Relaxed structures: ScZrZn2

One point defect at a time was put into ScZrZn2: Sc vacancy; Sc-on-Zn antisite; Zn-on-Zr antisite. The perfect cell has 32 atoms. Its lattice was held, and the atoms relaxed.

A neutral Sc vacancy in ScZrZn2 (P4/mmm), 32-atom cell, relaxed in r2SCAN:
{"group": "I4/mmm", "cell": {"a": 9.272, "c": 13.671}, "sites": [["Sc", "2b", 0, 0, 0.5], ["Sc", "4c", 0, 0.5, 0], ["Sc", "8h", 0.2454, 0.2454, 0], ["Zn", "16n", 0, 0.2415, 0.1203], ["Zn", "16n", 0, 0.2489, 0.3791], ["Zr", "4d", 0, 0.5, 0.25], ["Zr", "4e", 0, 0, 0.2481], ["Zr", "8f", 0.25, 0.25, 0.25]]}

A neutral Sc vacancy in ScZrZn2 (P4/mmm), 32-atom cell, relaxed in PBEsol:
{"group": "I4/mmm", "cell": {"a": 9.175, "c": 13.571}, "sites": [["Sc", "2b", 0, 0, 0.5], ["Sc", "4c", 0, 0.5, 0], ["Sc", "8h", 0.2467, 0.2467, 0], ["Zn", "16n", 0, 0.239, 0.1193], ["Zn", "16n", 0, 0.2494, 0.379], ["Zr", "4d", 0, 0.5, 0.25], ["Zr", "4e", 0, 0, 0.2497], ["Zr", "8f", 0.25, 0.25, 0.25]]}

A neutral Sc-on-Zn antisite in ScZrZn2 (P4/mmm), 32-atom cell, relaxed in r2SCAN (doubtful: the result may have an error that comes from the set-up or the analysis):
{"group": "I4mm", "cell": {"a": 9.272, "c": 13.671}, "sites": [["Sc", "2a", 0, 0, 0.1404], ["Sc", "8d", 0, 0.245, 0.5019], ["Sc", "8d", 0, 0.2541, 0.9944], ["Zn", "2a", 0, 0, 0.3668], ["Zn", "2a", 0, 0, 0.6232], ["Zn", "2a", 0, 0, 0.8831], ["Zn", "4b", 0, 0.5, 0.1169], ["Zn", "4b", 0, 0.5, 0.3816], ["Zn", "8c", 0.2421, 0.2421, 0.1211], ["Zn", "8c", 0.2495, 0.2495, 0.3786], ["Zr", "8d", 0, 0.2468, 0.7487], ["Zr", "8d", 0, 0.262, 0.2527]]}

A neutral Sc-on-Zn antisite in ScZrZn2 (P4/mmm), 32-atom cell, relaxed in PBEsol (doubtful: the result may have an error that comes from the set-up or the analysis):
{"group": "I4mm", "cell": {"a": 9.175, "c": 13.571}, "sites": [["Sc", "2a", 0, 0, 0.1414], ["Sc", "8d", 0, 0.2455, 0.5014], ["Sc", "8d", 0, 0.2528, 0.995], ["Zn", "2a", 0, 0, 0.3683], ["Zn", "2a", 0, 0, 0.6232], ["Zn", "2a", 0, 0, 0.8809], ["Zn", "4b", 0, 0.5, 0.1166], ["Zn", "4b", 0, 0.5, 0.3818], ["Zn", "8c", 0.2439, 0.2439, 0.1211], ["Zn", "8c", 0.2495, 0.2495, 0.3785], ["Zr", "8d", 0, 0.2479, 0.749], ["Zr", "8d", 0, 0.2615, 0.2524]]}

A neutral Zn-on-Zr antisite in ScZrZn2 (P4/mmm), 32-atom cell, relaxed in r2SCAN (doubtful: the result may have an error that comes from the set-up or the analysis):
{"group": "I4/mmm", "cell": {"a": 9.272, "c": 13.671}, "sites": [["Sc", "4d", 0, 0.5, 0.25], ["Sc", "4e", 0, 0, 0.242], ["Sc", "8f", 0.25, 0.25, 0.25], ["Zn", "2a", 0, 0, 0], ["Zn", "16n", 0, 0.2447, 0.374], ["Zn", "16n", 0, 0.2478, 0.1268], ["Zr", "2b", 0, 0, 0.5], ["Zr", "4c", 0, 0.5, 0], ["Zr", "8h", 0.2413, 0.2413, 0]]}

A neutral Zn-on-Zr antisite in ScZrZn2 (P4/mmm), 32-atom cell, relaxed in PBEsol (doubtful: the result may have an error that comes from the set-up or the analysis):
{"group": "I4/mmm", "cell": {"a": 9.175, "c": 13.571}, "sites": [["Sc", "4d", 0, 0.5, 0.25], ["Sc", "4e", 0, 0, 0.2426], ["Sc", "8f", 0.25, 0.25, 0.25], ["Zn", "2a", 0, 0, 0], ["Zn", "16n", 0, 0.245, 0.3739], ["Zn", "16n", 0, 0.2475, 0.1267], ["Zr", "2b", 0, 0, 0.5], ["Zr", "4c", 0, 0.5, 0], ["Zr", "8h", 0.2418, 0.2418, 0]]}
